Crystal record: Sb3Al2P4As (R3m)

This crystal was modelled from In3Al2P4As (R3m; itself made from InP by substitution) by replacing In by Sb.

Method
r2SCAN: meta-GGA DFT (VASP), gave the structure
PBEsol: plane-wave DFT (VASP), relaxed for itself

Computing times, on virtual CPUs of a shared Intel Xeon server
Method | k-points | One run
r2SCAN (VASP) | 8×8×8 | 4.6 min on 2 CPUs
PBEsol (VASP) | 8×8×8 | 3.6 min on 1 CPU
LAK (VASP) | 8×8×8 | 36 min on 2 CPUs
HSE06 (VASP) | 8×8×8 | 61 min on 16 CPUs
One run is the wall time to compute the 10-atom cell from scratch, at fixed geometry with those k-points, plus any analysis of its bands, orbitals and charges, which differs between methods. HSE06 (VASP) takes its exact exchange from every second k-point along each axis.

The cell's proportions changed by 30% as it relaxed. A machine-learned potential finds that this structure, once disturbed, distorts and gains at least 75 meV per atom. The formation energy's elemental references include orthorhombic P. The density of states is a broadened average over interpolated bands, and can be 20% or more from the value at the Fermi level itself.

Structure
data_Sb3Al2P4As
_symmetry_space_group_name_H-M 'R3m'
_symmetry_Int_Tables_number 160
_cell_length_a 3.858
_cell_length_b 3.858
_cell_length_c 66.637
_cell_angle_alpha 90
_cell_angle_beta 90
_cell_angle_gamma 120
loop_
_atom_site_label
_atom_site_fract_x
_atom_site_fract_y
_atom_site_fract_z
Al1 0 0 0.9983
Al2 0 0 0.2067
P1 0 0 0.0355
P2 0 0 0.8653
P3 0 0 0.2439
P4 0 0 0.6568
As1 0 0 0.4504
Sb1 0 0 0.3893
Sb2 0 0 0.8062
Sb3 0 0 0.5977

Properties
Property | r2SCAN | PBEsol
Formation energy (eV/atom) | −0.087 | 0.009
Volume per atom (Å³) | 28.62 | 26.27
Density of states at E_F (states/eV per atom) | 0.08 | 0.24

It has no band gap in r2SCAN, and the states at the Fermi level are mainly P p and Sb p. It has none in HSE06 either. SOGGA11 in the program VASP has no result, as it relaxes the crystal to another structure. The machine-learned potential SevenNet-0 has no result, as it relaxes the crystal to another structure.